Relaxed structures: Zn4STe3

In Zn4STe3, a fraction x of the Te atoms was replaced by Se. Every composition used one cell of 16 atoms with 6 of these sites, and the atoms and the lattice relaxed.

Zn4STe3 (Cm), relaxed in PBEsol (VASP):
{"group": "Cm", "cell": {"a": 7.231, "b": 4.178, "c": 13.825, "beta": 100.07}, "sites": [["S", "2a", 0.318, 0, 0.9545], ["Te", "2a", 0.0644, 0, 0.1911], ["Te", "2a", 0.0711, 0.5, 0.7136], ["Te", "2a", 0.3171, 0.5, 0.4522], ["Zn", "2a", 0.0069, 0.5, 0.5219], ["Zn", "2a", 0.2543, 0.5, 0.2604], ["Zn", "2a", 0.2612, 0, 0.7841], ["Zn", "2a", 0.4991, 0.5, 0.9981]]}

Zn4STe2Se (Pm), relaxed in PBEsol (VASP):
{"group": "Pm", "cell": {"a": 7.09, "b": 4.101, "c": 13.57, "beta": 100.13}, "sites": [["S", "1a", 0.6775, 0, 0.0438], ["S", "1b", 0.1865, 0.5, 0.0472], ["Se", "1a", 0.4268, 0, 0.2827], ["Se", "1b", 0.4354, 0.5, 0.8101], ["Te", "1a", 0.1917, 0, 0.5509], ["Te", "1a", 0.9364, 0, 0.8079], ["Te", "1b", 0.675, 0.5, 0.5457], ["Te", "1b", 0.9298, 0.5, 0.288], ["Zn", "1a", 0.0011, 0, 0.0031], ["Zn", "1a", 0.2646, 0, 0.7463], ["Zn", "1a", 0.4895, 0, 0.4648], ["Zn", "1a", 0.7267, 0, 0.2177], ["Zn", "1b", 0.2522, 0.5, 0.2209], ["Zn", "1b", 0.4986, 0.5, 0.9948], ["Zn", "1b", 0.7302, 0.5, 0.7416], ["Zn", "1b", 0.994, 0.5, 0.4826]]}

Zn4STeSe2 (Pm), relaxed in PBEsol (VASP):
{"group": "Pm", "cell": {"a": 6.95, "b": 4.023, "c": 13.326, "beta": 100.14}, "sites": [["S", "1a", 0.6805, 0, 0.0485], ["S", "1b", 0.1854, 0.5, 0.0507], ["Se", "1a", 0.4316, 0, 0.2884], ["Se", "1b", 0.4396, 0.5, 0.8078], ["Se", "1b", 0.6767, 0.5, 0.5413], ["Se", "1b", 0.9275, 0.5, 0.2878], ["Te", "1a", 0.1851, 0, 0.5465], ["Te", "1a", 0.9321, 0, 0.8047], ["Zn", "1a", 0.2624, 0, 0.7441], ["Zn", "1a", 0.5031, 0, 0.4734], ["Zn", "1a", 0.7414, 0, 0.2253], ["Zn", "1a", 0.9995, 0, 0.0029], ["Zn", "1b", 0.2436, 0.5, 0.2284], ["Zn", "1b", 0.5002, 0.5, 0.9962], ["Zn", "1b", 0.7291, 0.5, 0.7281], ["Zn", "1b", 0.9781, 0.5, 0.474]]}

Zn4SSe3 (Cm), relaxed in PBEsol (VASP):
{"group": "Cm", "cell": {"a": 6.818, "b": 3.94, "c": 13.065, "beta": 100.04}, "sites": [["S", "2a", 0.3177, 0, 0.9543], ["Se", "2a", 0.0657, 0, 0.1978], ["Se", "2a", 0.0696, 0.5, 0.7077], ["Se", "2a", 0.3181, 0.5, 0.4528], ["Zn", "2a", 0.002, 0, 0.0077], ["Zn", "2a", 0.0066, 0.5, 0.5184], ["Zn", "2a", 0.2541, 0.5, 0.2634], ["Zn", "2a", 0.2583, 0, 0.7738]]}
